Relaxed structures: SrCaHf2O6

In SrCaHf2O6, every Hf atom was replaced by Ti, Zr, Nb or Sn. Each began in the structure of SrCaHf2O6, and the atoms and the lattice relaxed within its symmetry.

SrCaHf2O6 (P4/mmm), unstable to distortion according to a learned potential, relaxed in r2SCAN:
{"group": "P4/mmm", "cell": {"a": 4.1, "c": 8.199}, "sites": [["Ca", "1a", 0, 0, 0], ["Hf", "2h", 0.5, 0.5, 0.2478], ["O", "1c", 0.5, 0.5, 0], ["O", "1d", 0.5, 0.5, 0.5], ["O", "4i", 0, 0.5, 0.246], ["Sr", "1b", 0, 0, 0.5]]}

SrCaNb2O6 (P4/mmm), unstable to distortion according to a learned potential, relaxed in r2SCAN:
{"group": "P4/mmm", "cell": {"a": 4.02, "c": 8.018}, "sites": [["Ca", "1a", 0, 0, 0], ["Nb", "2h", 0.5, 0.5, 0.2476], ["O", "1c", 0.5, 0.5, 0], ["O", "1d", 0.5, 0.5, 0.5], ["O", "4i", 0, 0.5, 0.2459], ["Sr", "1b", 0, 0, 0.5]]}

SrCaTi2O6 (P4/mmm), held on the lattice of SrCaHf2O6, relaxed in r2SCAN:
{"group": "P4/mmm", "cell": {"a": 4.1, "c": 8.199}, "sites": [["Ca", "1a", 0, 0, 0], ["O", "1c", 0.5, 0.5, 0], ["O", "1d", 0.5, 0.5, 0.5], ["O", "4i", 0, 0.5, 0.2435], ["Sr", "1b", 0, 0, 0.5], ["Ti", "2h", 0.5, 0.5, 0.2449]]}

SrCaTi2O6 (P4/mmm), held on the lattice of SrCaHf2O6, relaxed in PBEsol:
{"group": "P4/mmm", "cell": {"a": 4.09, "c": 8.178}, "sites": [["Ca", "1a", 0, 0, 0], ["O", "1c", 0.5, 0.5, 0], ["O", "1d", 0.5, 0.5, 0.5], ["O", "4i", 0, 0.5, 0.2441], ["Sr", "1b", 0, 0, 0.5], ["Ti", "2h", 0.5, 0.5, 0.2453]]}
